Relaxed structures: Ca2LaNbO6

In Ca2LaNbO6, every Nb atom was replaced by Ta or Bi. Each began in the structure of Ca2LaNbO6, and the atoms and the lattice relaxed within its symmetry.

Ca2LaNbO6 (C2/m), relaxed in AM05 (VASP):
{"group": "C2/m", "cell": {"a": 9.909, "b": 5.878, "c": 5.775, "beta": 122.87}, "sites": [["Ca", "4i", 0.2473, 0, 0.7094], ["La", "2a", 0, 0, 0], ["Nb", "2d", 0, 0.5, 0.5], ["O", "4i", 0.217, 0.5, 0.8563], ["O", "8j", 0.0793, 0.2643, 0.3545]]}

Ca2LaNbO6 (C2/m), relaxed in vdW-DF2 (SIESTA):
{"group": "C2/m", "cell": {"a": 10.193, "b": 6.034, "c": 5.915, "beta": 122.86}, "sites": [["Ca", "4i", 0.2473, 0, 0.7095], ["La", "2a", 0, 0, 0], ["Nb", "2d", 0, 0.5, 0.5], ["O", "4i", 0.2164, 0.5, 0.8585], ["O", "8j", 0.0799, 0.2647, 0.3557]]}

Ca2LaTaO6 (C2/m), relaxed in vdW-DF2 (SIESTA):
{"group": "C2/m", "cell": {"a": 10.194, "b": 6.033, "c": 5.913, "beta": 122.99}, "sites": [["Ca", "4i", 0.2473, 0, 0.7104], ["La", "2a", 0, 0, 0], ["O", "4i", 0.2161, 0.5, 0.8576], ["O", "8j", 0.0792, 0.2654, 0.3559], ["Ta", "2d", 0, 0.5, 0.5]]}

Ca2LaBiO6 (C2/m), relaxed in AM05 (VASP):
{"group": "C2/m", "cell": {"a": 10.193, "b": 6.049, "c": 5.869, "beta": 123.36}, "sites": [["Bi", "2d", 0, 0.5, 0.5], ["Ca", "4i", 0.2488, 0, 0.7084], ["La", "2a", 0, 0, 0], ["O", "4i", 0.2275, 0.5, 0.8731], ["O", "8j", 0.0818, 0.2584, 0.3484]]}

Ca2LaBiO6 (C2/m), relaxed in r2SCAN+D3(BJ)-ATM (our DFT code):
{"group": "C2/m", "cell": {"a": 10.166, "b": 6.027, "c": 5.873, "beta": 123.21}, "sites": [["Bi", "2d", 0, 0.5, 0.5], ["Ca", "4i", 0.2479, 0, 0.7085], ["La", "2a", 0, 0, 0], ["O", "4i", 0.2252, 0.5, 0.8717], ["O", "8j", 0.0823, 0.2591, 0.3511]]}

Ca2LaBiO6 (C2/m), relaxed in vdW-DF2 (SIESTA):
{"group": "C2/m", "cell": {"a": 10.591, "b": 6.261, "c": 6.042, "beta": 123.15}, "sites": [["Bi", "2d", 0, 0.5, 0.5], ["Ca", "4i", 0.2498, 0, 0.7061], ["La", "2a", 0, 0, 0], ["O", "4i", 0.231, 0.5, 0.8846], ["O", "8j", 0.0865, 0.2564, 0.35]]}

Ca2LaBiO6 (C2/m), held on the lattice of Ca2LaNbO6, relaxed in r2SCAN (our DFT code):
{"group": "C2/m", "cell": {"a": 9.948, "b": 5.891, "c": 5.798, "beta": 122.78}, "sites": [["Bi", "2d", 0, 0.5, 0.5], ["Ca", "4i", 0.246, 0, 0.7094], ["La", "2a", 0, 0, 0], ["O", "4i", 0.2247, 0.5, 0.8726], ["O", "8j", 0.084, 0.2573, 0.3527]]}

Ca2LaBiO6 (C2/m), held on the lattice of Ca2LaNbO6, relaxed in PBEsol (our DFT code):
{"group": "C2/m", "cell": {"a": 9.883, "b": 5.861, "c": 5.768, "beta": 122.81}, "sites": [["Bi", "2d", 0, 0.5, 0.5], ["Ca", "4i", 0.2461, 0, 0.7093], ["La", "2a", 0, 0, 0], ["O", "4i", 0.2266, 0.5, 0.8754], ["O", "8j", 0.0847, 0.256, 0.352]]}

Ca2LaBiO6 (C2/m), held on the lattice of Ca2LaNbO6, relaxed in r2SCAN+D3(BJ)-ATM (our DFT code):
{"group": "C2/m", "cell": {"a": 9.921, "b": 5.873, "c": 5.79, "beta": 122.76}, "sites": [["Bi", "2d", 0, 0.5, 0.5], ["Ca", "4i", 0.2458, 0, 0.7096], ["La", "2a", 0, 0, 0], ["O", "4i", 0.2247, 0.5, 0.8729], ["O", "8j", 0.0841, 0.2571, 0.3529]]}

Ca2LaBiO6 (C2/m), held on the lattice of Ca2LaNbO6, relaxed in vdW-DF2 (SIESTA):
{"group": "C2/m", "cell": {"a": 10.193, "b": 6.034, "c": 5.915, "beta": 122.86}, "sites": [["Bi", "2d", 0, 0.5, 0.5], ["Ca", "4i", 0.2469, 0, 0.7086], ["La", "2a", 0, 0, 0], ["O", "4i", 0.23, 0.5, 0.8843], ["O", "8j", 0.0876, 0.2546, 0.3521]]}
